Tetragonal Nb5W4Cr from first principles

This crystal was derived from Nb5W4Mo (P4/mmm) by replacing Mo by Cr.

We optimised the atoms and lattice with plane-wave r2SCAN, keeping the symmetry. For comparison we relaxed it with PBEsol and the machine-learned potential SevenNet-l3i5.

Computing times, on virtual CPUs of a shared AMD EPYC server
Method | k-points | One run
r2SCAN | 9×9×2 | 54 s on 1 CPU
PBEsol | 9×9×2 | 25 s on 1 CPU
r2SCAN+rVV10 | 9×9×2 | 33 s on 1 CPU
SevenNet-l3i5 | n/a | under 1 s on 1 CPU
One run is the wall time to compute the 10-atom cell from scratch, at fixed geometry with those k-points, plus any analysis of its bands, orbitals and charges, which differs between methods.

The properties listed below are for a state with no moment on Cr. The density of states is a broadened average over interpolated bands, and can be 20% or more from the value at the Fermi level itself.

Property | Method and value
Formation energy (eV/atom) | r2SCAN gives 0.024, PBEsol gives −0.010, SevenNet-l3i5 gives −0.054
Volume per atom (Å³) | r2SCAN gives 16.43, PBEsol gives 16.11, SevenNet-l3i5 gives 16.76
Bulk modulus (GPa) | r2SCAN gives 235, PBEsol gives 242, SevenNet-l3i5 gives 242
Density of states at E_F (states/eV per atom) | r2SCAN gives 0.74, PBEsol gives 0.72
Shear modulus (GPa) | r2SCAN gives 61, SevenNet-l3i5 gives 48
Debye temperature from elasticity (K) | r2SCAN gives 291, SevenNet-l3i5 gives 260
Highest phonon at Γ (cm⁻¹) | PBEsol gives 269, SevenNet-l3i5 gives 240

It has no band gap in r2SCAN, and the states at the Fermi level are mainly W d and Nb d.

At 0 K, PBEsol finds no imaginary vibration at the zone centre. In r2SCAN it is unstable against its elements.

The crystal is tetragonal (P4/mmm). Its primitive cell in extended XYZ format, in Å:
10
Lattice="3.2008 0 0 0 3.2008 0 0 0 16.0412" pbc="T T T"
Nb 0 0 0
Nb 0 0 3.257
Nb 0 0 12.784
Nb 0 0 6.506
Nb 0 0 9.535
Cr 1.6 1.6 8.021
W 1.6 1.6 1.627
W 1.6 1.6 14.415
W 1.6 1.6 4.877
W 1.6 1.6 11.164